ZrPtZnIn (F-43m)

This crystal was built from ZrCoZnIn (F-43m) by replacing Co by Pt.

The geometry is from r2SCAN (our DFT code, 500 eV cutoff) under symmetry constraints. Values from PBEsol (our DFT code) follow a separate relaxation.

Computing times, on virtual CPUs of a shared AMD EPYC server
Method | k-points | One run
r2SCAN (our DFT code) | 11×11×11 | 41 s on 1 CPU
PBEsol (our DFT code) | 11×11×11 | 25 s on 1 CPU
r2SCAN-L (VASP) | 11×11×11 | not given
MS2 (VASP) | 11×11×11 | not given
HSE06 (our DFT code) | 9×9×9 | 83 s on 6 CPUs
One run is the wall time to compute the 4-atom cell from scratch, at fixed geometry with those k-points, plus any analysis of its bands, orbitals and charges, which differs between methods.

The plasma energy is the unscreened one, from the bands' slopes on the Fermi surface, which was sampled on a fine grid of its own, and not on the k-mesh. It is not the plasmon's energy, which is shifted by transitions between bands. Among metals that have been measured, Drude fits to optical data mostly come within 10% of such values for simple and noble metals. They are up to about 40% lower for transition metals and their compounds, and lower still for strongly correlated ones. Spin-orbit coupling can matter with Pt: in tests on metals with 5d elements, it lowered the plasma energy by 5% typically and 17% at most. The product ρλ of resistivity and mean free path follows from the Fermi surface alone, which was sampled on a fine grid of its own, and not on the k-mesh. It assumes one mean free path λ for all electrons, and gives neither ρ nor λ by itself. The smaller it is, the less resistivity a thin film's or wire's surfaces add. As a guide to real films it is rough: among metals that have been measured, fits to resistivity against thickness match it for some, and are larger for most, at times tenfold. Spin-orbit coupling can matter with Pt: in tests on W and Pt, it raised ρλ by 10 to 25%.

The crystal is cubic (F-43m). Its primitive cell in fractional coordinates:
a, b, c = 4.66, 4.66, 4.66 Å; α, β, γ = 60°, 60°, 60°
Pt 0.75 0.75 0.75
Zn 0.25 0.25 0.25
Zr 0 0 0
In 0.5 0.5 0.5

Property | r2SCAN | PBEsol
Formation energy (eV/atom) | −0.630 | −0.577
Volume per atom (Å³) | 17.89 | 17.54
Drude plasma energy (mean over directions), in eV | 4.99 | 4.89
Resistivity times mean free path, ρλ (mean over directions), in 10⁻¹⁶ Ω m² | 14.2 | 13.6

It has no band gap in r2SCAN. It has none in HSE06 either.

At 0 K, PBEsol finds an imaginary vibration in a supercell of 256 atoms, which may only come from too few k-points.